Monoclinic Mg2LuSbO6 from first principles

Mg2LuSbO6 was modelled from Ca2LuSbO6 (C2/m) by replacing Ca by Mg.

VASP relaxed the cell in r2SCAN, with PBE PAW potentials (O, Mg, Sb, Lu), a 520 eV cutoff, Gaussian smearing of 0.02 eV. That geometry also served for the hybrid HSE06 (VASP). A copy was also relaxed with PBEsol (VASP).

Computing times, on virtual CPUs of a shared AMD EPYC server
Method | k-points | One run
r2SCAN (VASP) | 5×5×5 | 4.5 min on 2 CPUs
PBEsol (VASP) | 5×5×5 | 2 min on 1 CPU
mBJ (VASP) | 5×5×5 | 4.5 min on 1 CPU
PBE0 (VASP) | 3×3×3 | 3.5 min on 12 CPUs
HSE06 (VASP) | 3×3×3 | 3.8 min on 12 CPUs
HSE06+BSE (VASP) | 5×5×5 | 12 min on 16 CPUs
One run is the wall time to compute the 10-atom cell from scratch, at fixed geometry with those k-points, plus any analysis of its bands, orbitals and charges, which differs between methods. The time of a method with +BSE in its name includes its semilocal bands and screening, but not the run whose gap it borrows.

A machine-learned potential finds that this structure, once disturbed, distorts and gains at least 89 meV per atom. Spin-orbit coupling is left out of the properties listed below, though the crystal holds Sb. Optical values are for the mean permittivity over polarisations, from direct transitions, broadened by 0.1 eV or more, and lack excitons, local fields and phonons. They have a k-mesh of their own (8×8×8), which can leave them a few per cent off. For HSE06 they come from the transitions of r2SCAN, all moved by the difference between the direct gaps, which can jump by a few tenths of an eV where that gap changes its k-point or its bands. The onset of absorption is not the band gap. In tests on known crystals, it was typically 23% too low in PBEsol and 8% too low in r2SCAN, but 9% too high with the hybrid HSE06. In tests on transparent crystals, the index at 589 nm was typically 11% too high in PBEsol and 6% too high in r2SCAN, and 3 or 4% off with the hybrid HSE06.

The crystal is monoclinic (C2/m). Its primitive cell in extended XYZ format, in Å:
10
Lattice="4.7299 -2.8327 0.1197 4.7299 2.8327 0.1197 -3.0073 0 4.3153" pbc="T T T"
O 2.275 0 0.481
O 4.178 0 4.074
O 4.506 -1.363 1.68
O 1.946 1.363 2.875
O 1.946 -1.363 2.875
O 4.506 1.363 1.68
Mg 0.288 0 3.075
Mg 6.164 0 1.48
Sb 3.226 0 2.277
Lu 0 0 0

Property | r2SCAN | HSE06 | PBEsol
Band gap (eV) | 3.21 | 4.27 | 2.44
Formation energy (eV/atom) | −2.684 | n/a | −2.501
Volume per atom (Å³) | 11.77 | n/a | 11.79
Onset of strong absorption (10 per μm), in eV | 5.01 | 5.94 | 4.20
Reflectance at 589 nm (%) | 10.0 | 8.8 | 12.4
Refractive index at 589 nm | 1.92 | 1.84 | 2.09

In r2SCAN the gap is nearly direct; the valence edge is mainly O p. TASK in the program GPAW has no result, as it didn't converge within the allowed steps. Excitons were added by the Bethe-Salpeter equation (HSE06+BSE, in VASP), on r2SCAN bands moved rigidly to the gap of HSE06. The equation's k-mesh and limited bands can put its refractive index 5% off, or 10% near the absorption edge. HSE06's gap is often 1 to 3 eV too narrow in a wide-gap crystal, and about 1 eV in a thin film, which puts the excitons too low by as much, and an index up to 15% too high. In HSE06+BSE, the mean refractive index at 589 nm is 1.97.

At 0 K, the machine-learned potential MACE-MPA-0 finds no imaginary vibration in a supercell of 80 atoms.